La2Ir3PdSi4 (P-4m2)

The starting structure is a calculated one from the Alexandria database (agm004522007).

How was it computed?
Structure relaxed by PBEsol in a DFT program. Relaxed separately: the hybrid HSE06, the machine-learned potential SevenNet-0 and r2SCAN.

Computing times, on virtual CPUs of a shared AMD EPYC server
Method | k-points | One run
PBEsol | 7×7×3 | 35 s on 1 CPU
r2SCAN | 7×7×3 | 23 s on 1 CPU
HSEsol | 7×7×3 | 1.8 min on 16 CPUs
HSE06 | 7×7×3 | 58 s on 16 CPUs
SevenNet-0 | n/a | under 1 s on 1 CPU
PBEsol+DMFT (w2dynamics) | 8×8×4 | not given
One run is the wall time to compute the 10-atom cell from scratch, at fixed geometry with those k-points, plus any analysis of its bands, orbitals and charges, which differs between methods. DMFT's k-points and times are for primitive cells, which can have fewer atoms, and one run covers its bands and all the iterations of its loop.

HSE06 tends to make a metal's bands too wide and its moments too large, so a GGA is often nearer to measurement. The density of states is a broadened average over interpolated bands, and can be 20% or more from the value at the Fermi level itself.

Where are the atoms?
The crystal is tetragonal (P-4m2). Its primitive cell in POSCAR format:
La2Ir3PdSi4
1.0
4.2057 0 0
0 4.2057 0
0 0 9.8757
Si Pd La Ir
4 1 2 3
Direct
0.5 0.5 0.5
0 0 0.5
0 0.5 0.8687
0.5 0 0.1313
0.5 0.5 0
0 0.5 0.2575
0.5 0 0.7425
0 0 0
0 0.5 0.6246
0.5 0 0.3754

What does the calculation predict?
Property | Method and value
Formation energy (eV/atom) | PBEsol gives −1.015, HSE06 gives −1.111, SevenNet-0 gives −1.020, r2SCAN gives −1.045
Volume per atom (Å³) | PBEsol gives 17.47, HSE06 gives 17.63, SevenNet-0 gives 18.12, r2SCAN gives 17.83
Bulk modulus (GPa) | PBEsol gives 168, SevenNet-0 gives 146, r2SCAN gives 163
Density of states at E_F (states/eV per atom) | PBEsol gives 0.61, HSE06 gives 0.49, r2SCAN gives 0.58
Shear modulus (GPa) | PBEsol gives 50, SevenNet-0 gives 28, r2SCAN gives 47
Debye temperature from elasticity (K) | PBEsol gives 286, SevenNet-0 gives 218, r2SCAN gives 278
Highest phonon at Γ (cm⁻¹) | PBEsol gives 363, SevenNet-0 gives 332, r2SCAN gives 340

It has no band gap in PBEsol. It has none in HSEsol or HSE06 either. Dynamical mean-field theory (PBEsol+DMFT in w2dynamics; U = 5.1 eV and J = 0.7 eV on Pd d; no 4f states) describes the paramagnet at 600 K. Such results depend on U and J. The paramagnet is a Fermi liquid. It has a mass enhancement of 1.0 and no large unscreened d moment.

What is known of its stability?
At 0 K, PBEsol finds no imaginary vibration at the zone centre.